Relaxed structures: Y2Hf2O7

Biaxial strain was applied to Y2Hf2O7 in the (001) plane. Positive strain is tensile. Indices refer to the conventional cell of the ordered crystal (Fd-3m). The atoms and the rest of the lattice relaxed, so that the only stress is the imposed one.

Y2Hf2O7 (Fd-3m), -1% biaxial strain in the (001) plane, relaxed in PBEsol (VASP):
{"group": "I4_1/amd", "origin": 2, "cell": {"a": 7.271, "c": 10.457}, "sites": [["Hf", "8c", 0, 0, 0], ["O", "4b", 0, 0.25, 0.375], ["O", "8e", 0, 0.25, 0.09], ["O", "16g", 0.2142, 0.0358, 0.875], ["Y", "8d", 0, 0, 0.5]]}

Y2Hf2O7 (Fd-3m), -2% biaxial strain in the (001) plane, relaxed in PBEsol (VASP):
{"group": "I4_1/amd", "origin": 2, "cell": {"a": 7.197, "c": 10.53}, "sites": [["Hf", "8c", 0, 0, 0], ["O", "4b", 0, 0.25, 0.375], ["O", "8e", 0, 0.25, 0.0912], ["O", "16g", 0.2144, 0.0356, 0.875], ["Y", "8d", 0, 0, 0.5]]}

Y2Hf2O7 (Fd-3m), -3% biaxial strain in the (001) plane, relaxed in PBEsol (VASP):
{"group": "I4_1/amd", "origin": 2, "cell": {"a": 7.124, "c": 10.603}, "sites": [["Hf", "8c", 0, 0, 0], ["O", "4b", 0, 0.25, 0.375], ["O", "8e", 0, 0.25, 0.0923], ["O", "16g", 0.2145, 0.0355, 0.875], ["Y", "8d", 0, 0, 0.5]]}

Y2Hf2O7 (Fd-3m), -3% biaxial strain in the (001) plane, other dimensions held, relaxed in PBEsol (VASP):
{"group": "I4_1/amd", "origin": 2, "cell": {"a": 7.124, "c": 10.386}, "sites": [["Hf", "8c", 0, 0, 0], ["O", "4b", 0, 0.25, 0.375], ["O", "8e", 0, 0.25, 0.0927], ["O", "16g", 0.2158, 0.0342, 0.875], ["Y", "8d", 0, 0, 0.5]]}
